Cubic V3O4 from first principles

This crystal was built from Fe3O4 (Fd-3m) by replacing Fe by V.

Method
Structure relaxed by PBE in the program Quantum ESPRESSO. Also run on that structure: r2SCAN (VASP). Relaxed separately: the machine-learned potential PET-OMat-S.

Computing times, on virtual CPUs of a shared server
Method | k-points | One run
PBE (Quantum ESPRESSO) | 7×7×7 | 2 min on 6 CPUs
r2SCAN (VASP) | 7×7×7 | not given
PET-OMat-S | n/a | under 1 s on 1 CPU
One run is the wall time to compute the 14-atom cell from scratch, at fixed geometry with those k-points, plus any analysis of its bands, orbitals and charges, which differs between methods.

The density of states is a broadened average over interpolated bands, and can be 20% or more from the value at the Fermi level itself. PBE often misses the gap of magnetic compounds like this one. Bulk V3O4 was computed with one antiparallel order, which can lower its symmetry. At its relaxed geometry under PBE, the parallel order ends about 20 meV per magnetic atom lower, so the moment, gap and stability given are not the ground state's.

Structure
The crystal is cubic (Fd-3m). Its primitive cell in extended XYZ format, in Å:
14
Lattice="0 4.2197 4.2197 4.2197 0 4.2197 4.2197 4.2197 0" pbc="T T T"
O 5.326 3.114 5.326
O 5.223 5.223 7.436
O 7.436 7.436 7.436
O 5.326 5.326 3.114
O 7.436 5.223 5.223
O 3.114 3.114 3.114
O 5.223 7.436 5.223
O 3.114 5.326 5.326
V 4.22 4.22 4.22
V 3.165 3.165 1.055
V 1.055 1.055 1.055
V 6.329 6.329 6.329
V 1.055 3.165 3.165
V 3.165 1.055 3.165

Properties
Property | PBE | PET-OMat-S | r2SCAN
Formation energy (eV/atom) | −2.040 | n/a | n/a
Spin moment per atom (μB) | 0.30 | n/a | 0.43
Volume per atom (Å³) | 10.73 | 11.51 | n/a
Density of states within 0.4 eV of E_F (states/eV per atom) | 0.77 | n/a | 0.50

It has no band gap in PBE, and the states at the Fermi level are mainly V d.

Stability
At 0 K, PET-OMat-S finds it unstable, with imaginary vibration at the zone centre (down to 197i cm⁻¹).